Relaxed structures: Ga2Al2SbAs3

Shear strain was applied to Ga2Al2SbAs3 between [001] and [010]. The strain is the decrease of the right angle between them, in hundredths of a radian. Indices refer to the conventional cell of the ordered crystal (Fmm2). On the tetragonal axes of the simpler crystal in which As and Sb aren't told apart, [001] is of the type <001> and [010] is of the type <100>. Only the atoms relaxed in the strained cells.

Ga2Al2SbAs3 (Fmm2), +1.8% shear strain between [001] and [010], relaxed in PBEsol (GPAW):
{"group": "Cm", "cell": {"a": 8.21, "b": 8.203, "c": 7.037, "beta": 124.65}, "sites": [["Al", "4b", 0.0059, 0.2629, 0.5091], ["As", "2a", 0.3735, 0, 0.2498], ["As", "4b", 0.3739, 0.2501, 0.7486], ["Ga", "2a", 0.0072, 0, 0.9919], ["Ga", "2a", 0.4857, 0, 0.9919], ["Sb", "2a", 0.3739, 0.5, 0.2509]]}

Ga2Al2SbAs3 (Fmm2), +3.6% shear strain between [001] and [010], relaxed in PBEsol (GPAW):
{"group": "Cm", "cell": {"a": 8.211, "b": 8.203, "c": 6.976, "beta": 123.96}, "sites": [["Al", "4b", 0.0073, 0.2629, 0.509], ["As", "2a", 0.3722, 0, 0.25], ["As", "4b", 0.3735, 0.2501, 0.7487], ["Ga", "2a", 0.0076, 0, 0.9919], ["Ga", "2a", 0.4862, 0, 0.9919], ["Sb", "2a", 0.3724, 0.5, 0.251]]}

Ga2Al2SbAs3 (Fmm2), +5.4% shear strain between [001] and [010], relaxed in PBEsol (GPAW):
{"group": "Cm", "cell": {"a": 8.212, "b": 8.203, "c": 6.916, "beta": 123.26}, "sites": [["Al", "4b", 0.0086, 0.2628, 0.5087], ["As", "2a", 0.371, 0, 0.2503], ["As", "4b", 0.3732, 0.2502, 0.7487], ["Ga", "2a", 0.008, 0, 0.9917], ["Ga", "2a", 0.4865, 0, 0.9918], ["Sb", "2a", 0.371, 0.5, 0.2513]]}
